Computed properties of Bi2SbAsS6Se2 (P1)

Bi2SbAsS6Se2 was modelled from InPS3Se (P1) by replacing P by As, then replacing 50% of the As by Sb in an ordered pattern, then replacing In by Bi.

How was it computed?
VASP relaxed the cell in HSE06, with PBE PAW potentials (S, As, Se, Sb_GW, Bi_d), a 450 eV cutoff, Gaussian smearing of 0.02 eV, 25% exact exchange screened at 0.2 1/Å, and energies, forces and stresses corrected to twice the k-points along each axis by r2SCAN's change. A copy was also relaxed with r2SCAN (VASP).

Computing times, on virtual CPUs of a shared Intel Xeon server
Method | k-points | One run
HSE06 (VASP) | 3×3×2 | not given
r2SCAN (VASP) | 4×4×3 | not given
r2SCAN+D3(BJ) (GPAW) | 4×4×3 | 16 min on 8 CPUs
TASK (GPAW) | 4×4×3 | 6.2 min on 4 CPUs
TPSSh (VASP) | 2×2×2 | not given
One run is the wall time to compute the 12-atom cell from scratch, at fixed geometry with those k-points, plus any analysis of its bands, orbitals and charges, which differs between methods. Semilocal runs correct the energies, forces and stresses of HSE06 (VASP) for a coarse k-mesh, and a single run's time leaves them out.

An atom moved by 1.0 Å as the cell relaxed, so its bonds may not be those that it was built with. Spin-orbit coupling is left out of the properties listed below, though the crystal holds Bi and Sb. The formation energy's elemental references include the S8 molecule. The HSE06 k-mesh is coarse, which can put its gap about 0.05 eV off.

Where are the atoms?
The crystal is triclinic (P1). Its primitive cell in fractional coordinates:
a, b, c = 7.05, 6.209, 8.559 Å; α, β, γ = 90.61°, 92.28°, 86.95°
Sb 0.0364 0.4567 0.7418
As 0.4619 0.0438 0.2448
S 0.4707 0.3956 0.2346
S 0.966 0.831 0.7487
S 0.851 0.3254 0.5327
S 0.3957 0.9573 0.0016
S 0.3548 0.3516 0.7145
S 0.7286 0.8871 0.3157
Se 0.2201 0.9317 0.3913
Se 0.9224 0.3471 0.0037
Bi 0.0382 0.9203 0.0535
Bi 0.5373 0.5878 0.5019

What does the calculation predict?
Property | Method and value
Band gap (eV) | HSE06 gives 2.15, r2SCAN gives 1.54
Formation energy (eV/atom) | HSE06 gives −0.103, r2SCAN gives −0.147
Volume per atom (Å³) | HSE06 gives 31.15, r2SCAN gives 30.43

In HSE06 the gap is indirect.

What is known of its stability?
At 0 K, the machine-learned potential PET-MAD-S 1.6 finds no imaginary vibration in a supercell of 24 atoms.